Relaxed structures: Rh5Sn3

In Rh5Sn3, one Sn atom in 12 (8-fold site) was replaced by Ga, In or Sb. All runs used one cell of 32 atoms, in which the atoms and the lattice relaxed.

Rh5Sn3 (Cmmm), relaxed in HSE06:
{"group": "Cmmm", "cell": {"a": 7.313, "b": 8.381, "c": 4.116}, "sites": [["Rh", "2a", 0, 0, 0], ["Rh", "4e", 0.25, 0.25, 0], ["Rh", "4h", 0.2157, 0.5, 0.5], ["Sn", "2b", 0, 0.5, 0], ["Sn", "4j", 0, 0.208, 0.5]]}

Ga substituting for Sn (8-fold site) in Rh5Sn3 (Cmmm), 1 in 12, relaxed in r2SCAN:
{"group": "Fmmm", "cell": {"a": 8.235, "b": 14.612, "c": 16.774}, "sites": [["Ga", "4a", 0, 0, 0], ["Rh", "8h", 0, 0.2497, 0.5], ["Rh", "8i", 0, 0, 0.2507], ["Rh", "16k", 0.25, 0.1408, 0.25], ["Rh", "16m", 0, 0.1241, 0.3753], ["Rh", "16m", 0, 0.1243, 0.1243], ["Rh", "16o", 0.2425, 0.1052, 0], ["Sn", "4b", 0, 0, 0.5], ["Sn", "8c", 0, 0.25, 0.25], ["Sn", "16j", 0.25, 0.25, 0.1042], ["Sn", "16n", 0.2463, 0, 0.1431]]}

Ga substituting for Sn (8-fold site) in Rh5Sn3 (Cmmm), 1 in 12, relaxed in PBEsol:
{"group": "Fmmm", "cell": {"a": 8.207, "b": 14.543, "c": 16.677}, "sites": [["Ga", "4b", 0, 0, 0.5], ["Rh", "8h", 0, 0.2497, 0], ["Rh", "8i", 0, 0, 0.2493], ["Rh", "16k", 0.25, 0.1405, 0.25], ["Rh", "16m", 0, 0.1242, 0.1248], ["Rh", "16m", 0, 0.1242, 0.3758], ["Rh", "16o", 0.2427, 0.1056, 0.5], ["Sn", "4a", 0, 0, 0], ["Sn", "8c", 0, 0.25, 0.25], ["Sn", "16j", 0.25, 0.25, 0.1046], ["Sn", "16n", 0.2464, 0, 0.3573]]}

Ga substituting for Sn (8-fold site) in Rh5Sn3 (Cmmm), 1 in 12, relaxed in HSE06:
{"group": "Fmmm", "cell": {"a": 8.191, "b": 14.576, "c": 16.699}, "sites": [["Ga", "4b", 0, 0, 0.5], ["Rh", "8h", 0, 0.2499, 0], ["Rh", "8i", 0, 0, 0.2494], ["Rh", "16k", 0.25, 0.1407, 0.25], ["Rh", "16m", 0, 0.1241, 0.1247], ["Rh", "16m", 0, 0.1242, 0.3757], ["Rh", "16o", 0.2434, 0.1055, 0.5], ["Sn", "4a", 0, 0, 0], ["Sn", "8c", 0, 0.25, 0.25], ["Sn", "16j", 0.25, 0.25, 0.1038], ["Sn", "16n", 0.2464, 0, 0.3566]]}

In substituting for Sn (8-fold site) in Rh5Sn3 (Cmmm), 1 in 12, relaxed in r2SCAN:
{"group": "Fmmm", "cell": {"a": 8.282, "b": 14.674, "c": 16.799}, "sites": [["In", "4a", 0, 0, 0], ["Rh", "8h", 0, 0.2496, 0], ["Rh", "8i", 0, 0, 0.2506], ["Rh", "16k", 0.25, 0.1411, 0.25], ["Rh", "16m", 0, 0.1249, 0.3748], ["Rh", "16m", 0, 0.1267, 0.126], ["Rh", "16o", 0.2474, 0.1097, 0.5], ["Sn", "4b", 0, 0, 0.5], ["Sn", "8c", 0, 0.25, 0.25], ["Sn", "16j", 0.25, 0.25, 0.105], ["Sn", "16n", 0.2474, 0, 0.1439]]}

In substituting for Sn (8-fold site) in Rh5Sn3 (Cmmm), 1 in 12, relaxed in PBEsol:
{"group": "Fmmm", "cell": {"a": 8.248, "b": 14.609, "c": 16.702}, "sites": [["In", "4a", 0, 0, 0], ["Rh", "8h", 0, 0.2497, 0], ["Rh", "8i", 0, 0, 0.2505], ["Rh", "16k", 0.25, 0.1407, 0.25], ["Rh", "16m", 0, 0.1248, 0.3748], ["Rh", "16m", 0, 0.1266, 0.1259], ["Rh", "16o", 0.2476, 0.11, 0.5], ["Sn", "4b", 0, 0, 0.5], ["Sn", "8c", 0, 0.25, 0.25], ["Sn", "16j", 0.25, 0.25, 0.1054], ["Sn", "16n", 0.2475, 0, 0.1435]]}

In substituting for Sn (8-fold site) in Rh5Sn3 (Cmmm), 1 in 12, relaxed in HSE06:
{"group": "Fmmm", "cell": {"a": 8.236, "b": 14.64, "c": 16.723}, "sites": [["In", "4b", 0, 0, 0.5], ["Rh", "8h", 0, 0.2497, 0.5], ["Rh", "8i", 0, 0, 0.2493], ["Rh", "16k", 0.25, 0.141, 0.25], ["Rh", "16m", 0, 0.1248, 0.1252], ["Rh", "16m", 0, 0.1267, 0.374], ["Rh", "16o", 0.2472, 0.11, 0], ["Sn", "4a", 0, 0, 0], ["Sn", "8c", 0, 0.25, 0.25], ["Sn", "16j", 0.25, 0.25, 0.1046], ["Sn", "16n", 0.2473, 0, 0.3558]]}

Sb substituting for Sn (8-fold site) in Rh5Sn3 (Cmmm), 1 in 12, relaxed in r2SCAN:
{"group": "Fmmm", "cell": {"a": 8.276, "b": 14.657, "c": 16.879}, "sites": [["Rh", "8h", 0, 0.2494, 0.5], ["Rh", "8i", 0, 0, 0.2494], ["Rh", "16k", 0.25, 0.1429, 0.25], ["Rh", "16m", 0, 0.1231, 0.1239], ["Rh", "16m", 0, 0.125, 0.3753], ["Rh", "16o", 0.2479, 0.1068, 0], ["Sb", "4a", 0, 0, 0], ["Sn", "4b", 0, 0, 0.5], ["Sn", "8c", 0, 0.25, 0.25], ["Sn", "16j", 0.25, 0.25, 0.1043], ["Sn", "16n", 0.2475, 0, 0.3529]]}

Sb substituting for Sn (8-fold site) in Rh5Sn3 (Cmmm), 1 in 12, relaxed in PBEsol:
{"group": "Fmmm", "cell": {"a": 8.245, "b": 14.588, "c": 16.775}, "sites": [["Rh", "8h", 0, 0.2494, 0.5], ["Rh", "8i", 0, 0, 0.2494], ["Rh", "16k", 0.25, 0.1425, 0.25], ["Rh", "16m", 0, 0.1232, 0.124], ["Rh", "16m", 0, 0.1251, 0.3752], ["Rh", "16o", 0.2479, 0.1071, 0], ["Sb", "4a", 0, 0, 0], ["Sn", "4b", 0, 0, 0.5], ["Sn", "8c", 0, 0.25, 0.25], ["Sn", "16j", 0.25, 0.25, 0.1047], ["Sn", "16n", 0.2476, 0, 0.3535]]}

Sb substituting for Sn (8-fold site) in Rh5Sn3 (Cmmm), 1 in 12, relaxed in HSE06:
{"group": "Fmmm", "cell": {"a": 8.228, "b": 14.606, "c": 16.81}, "sites": [["Rh", "8h", 0, 0.2495, 0], ["Rh", "8i", 0, 0, 0.2506], ["Rh", "16k", 0.25, 0.143, 0.25], ["Rh", "16m", 0, 0.1229, 0.3763], ["Rh", "16m", 0, 0.1249, 0.1246], ["Rh", "16o", 0.2476, 0.1066, 0.5], ["Sb", "4b", 0, 0, 0.5], ["Sn", "4a", 0, 0, 0], ["Sn", "8c", 0, 0.25, 0.25], ["Sn", "16j", 0.25, 0.25, 0.1038], ["Sn", "16n", 0.2475, 0, 0.1475]]}
